Hexagonal Mn2BiCl from first principles

This crystal was derived from Mn2AsCl (P-6m2; itself made from MnTe by substitution) by replacing As by Bi.

We optimised the atoms and lattice with plane-wave PBE in our DFT code, keeping the symmetry. We then ran the hybrid HSE06 (our DFT code) on the result.

Computing times, on virtual CPUs of a shared Intel Xeon (Granite Rapids) server
Method | k-points | One run
PBE (our DFT code) | 11×11×6 | 3 min on 1 CPU
r2SCAN+rVV10 (VASP) | 11×11×6 | not given
HSE06 (our DFT code) | 6×6×3 | 2 min on 2 CPUs
One run is the wall time to compute the 4-atom cell from scratch, at fixed geometry with those k-points, plus any analysis of its bands, orbitals and charges, which differs between methods.

A machine-learned potential finds that this structure, once disturbed, distorts and gains at least 153 meV per atom. Spin-orbit coupling is left out of the properties listed below, though the crystal holds Bi. The formation energy's elemental references include antiferromagnetic fcc Mn. Bulk Mn2BiCl was computed with one antiparallel order, which can lower its symmetry. At its relaxed geometry under PBE, the parallel order ends about 50 meV per magnetic atom higher, and no other order was tried.

{"space_group": "P-6m2 (No. 187)", "abc_angstrom": [4.117, 4.117, 6.489], "angles": [90, 90, 120], "sites": [["Cl", "1d", 0.3333, 0.6667, 0.5], ["Mn", "2i", 0.6667, 0.3333, 0.2321], ["Bi", "1a", 0, 0, 0]]}

Band gap (eV): PBE gives 0.22, HSE06 gives 0.07
Formation energy (eV/atom): PBE gives 0.126
Volume per atom (Å³): PBE gives 23.82

The machine-learned potential MACE-MPA-0 has no result, as it relaxes the crystal to another structure.

In PBE it is unstable against its elements.